Relaxed structures: BiTaN2S

In BiTaN2S, one Bi atom in 6 was replaced by Si, Cd or Pb. All runs used one cell of 30 atoms, in which the atoms and the lattice relaxed.

BiTaN2S (P-6m2), relaxed in PBEsol (VASP):
{"group": "P-6m2", "cell": {"a": 3.567, "c": 13.898}, "sites": [["Bi", "2i", "2/3", "1/3", 0.353], ["N", "2h", "1/3", "2/3", 0.2757], ["N", "2i", "2/3", "1/3", 0.1431], ["S", "1a", 0, 0, 0], ["S", "1b", 0, 0, 0.5], ["Ta", "2h", "1/3", "2/3", 0.1309]]}

Si substituting for Bi in BiTaN2S (P-6m2), 1 in 6, relaxed in r2SCAN (VASP):
{"group": "P31m", "cell": {"a": 6.166, "c": 13.989}, "sites": [["Bi", "1a", 0, 0, 0.3586], ["Bi", "2b", "1/3", "2/3", 0.3585], ["Bi", "2b", "1/3", "2/3", 0.6385], ["N", "1a", 0, 0, 0.1401], ["N", "1a", 0, 0, 0.8522], ["N", "2b", "1/3", "2/3", 0.1428], ["N", "2b", "1/3", "2/3", 0.84], ["N", "3c", 0, 0.2799, 0.717], ["N", "3c", 0, 0.3292, 0.2772], ["S", "3c", 0, 0.6639, 0.991], ["S", "3c", 0, 0.6681, 0.5055], ["Si", "1a", 0, 0, 0.7239], ["Ta", "3c", 0, 0.3332, 0.1355], ["Ta", "3c", 0, 0.3394, 0.8623]]}

Si substituting for Bi in BiTaN2S (P-6m2), 1 in 6, relaxed in PBEsol (VASP):
{"group": "P31m", "cell": {"a": 6.138, "c": 13.831}, "sites": [["Bi", "1a", 0, 0, 0.3567], ["Bi", "2b", "1/3", "2/3", 0.3583], ["Bi", "2b", "1/3", "2/3", 0.6388], ["N", "1a", 0, 0, 0.139], ["N", "1a", 0, 0, 0.8545], ["N", "2b", "1/3", "2/3", 0.1407], ["N", "2b", "1/3", "2/3", 0.8427], ["N", "3c", 0, 0.6687, 0.276], ["N", "3c", 0, 0.7177, 0.7174], ["S", "3c", 0, 0.328, 0.5061], ["S", "3c", 0, 0.3356, 0.993], ["Si", "1a", 0, 0, 0.7231], ["Ta", "3c", 0, 0.661, 0.8641], ["Ta", "3c", 0, 0.6666, 0.1321]]}

Cd substituting for Bi in BiTaN2S (P-6m2), 1 in 6, relaxed in r2SCAN (VASP):
{"group": "P31m", "cell": {"a": 6.2, "c": 13.966}, "sites": [["Bi", "1a", 0, 0, 0.6666], ["Bi", "2b", "1/3", "2/3", 0.3592], ["Bi", "2b", "1/3", "2/3", 0.6396], ["Cd", "1a", 0, 0, 0.3615], ["N", "1a", 0, 0, 0.143], ["N", "1a", 0, 0, 0.8395], ["N", "2b", "1/3", "2/3", 0.1446], ["N", "2b", "1/3", "2/3", 0.8536], ["N", "3c", 0, 0.6443, 0.7219], ["N", "3c", 0, 0.6681, 0.2796], ["S", "3c", 0, 0.3225, 0.4951], ["S", "3c", 0, 0.329, 0.9933], ["Ta", "3c", 0, 0.6605, 0.8673], ["Ta", "3c", 0, 0.6683, 0.1413]]}

Cd substituting for Bi in BiTaN2S (P-6m2), 1 in 6, relaxed in PBEsol (VASP):
{"group": "P31m", "cell": {"a": 6.162, "c": 13.793}, "sites": [["Bi", "1a", 0, 0, 0.3499], ["Bi", "2b", "1/3", "2/3", 0.3588], ["Bi", "2b", "1/3", "2/3", 0.6458], ["Cd", "1a", 0, 0, 0.6399], ["N", "1a", 0, 0, 0.1472], ["N", "1a", 0, 0, 0.8591], ["N", "2b", "1/3", "2/3", 0.1445], ["N", "2b", "1/3", "2/3", 0.8549], ["N", "3c", 0, 0.3299, 0.7214], ["N", "3c", 0, 0.3413, 0.2774], ["S", "3c", 0, 0.666, 0.0018], ["S", "3c", 0, 0.6752, 0.5031], ["Ta", "3c", 0, 0.3319, 0.864], ["Ta", "3c", 0, 0.3346, 0.131]]}

Pb substituting for Bi in BiTaN2S (P-6m2), 1 in 6, relaxed in r2SCAN (VASP):
{"group": "P31m", "cell": {"a": 6.232, "c": 13.99}, "sites": [["Bi", "1a", 0, 0, 0.3384], ["Bi", "2b", "1/3", "2/3", 0.3601], ["Bi", "2b", "1/3", "2/3", 0.6425], ["N", "1a", 0, 0, 0.155], ["N", "1a", 0, 0, 0.8447], ["N", "2b", "1/3", "2/3", 0.1414], ["N", "2b", "1/3", "2/3", 0.8624], ["N", "3c", 0, 0.3533, 0.2752], ["N", "3c", 0, 0.3754, 0.7265], ["Pb", "1a", 0, 0, 0.6601], ["S", "3c", 0, 0.6757, 0.0011], ["S", "3c", 0, 0.6793, 0.4926], ["Ta", "3c", 0, 0.3374, 0.1341], ["Ta", "3c", 0, 0.3381, 0.8669]]}

Pb substituting for Bi in BiTaN2S (P-6m2), 1 in 6, relaxed in PBEsol (VASP):
{"group": "P31m", "cell": {"a": 6.192, "c": 13.866}, "sites": [["Bi", "1a", 0, 0, 0.6594], ["Bi", "2b", "1/3", "2/3", 0.3581], ["Bi", "2b", "1/3", "2/3", 0.641], ["N", "1a", 0, 0, 0.1522], ["N", "1a", 0, 0, 0.8483], ["N", "2b", "1/3", "2/3", 0.1364], ["N", "2b", "1/3", "2/3", 0.8601], ["N", "3c", 0, 0.6284, 0.2734], ["N", "3c", 0, 0.6489, 0.725], ["Pb", "1a", 0, 0, 0.3408], ["S", "3c", 0, 0.3203, 0.5058], ["S", "3c", 0, 0.3259, 0.9989], ["Ta", "3c", 0, 0.663, 0.1312], ["Ta", "3c", 0, 0.6635, 0.8684]]}
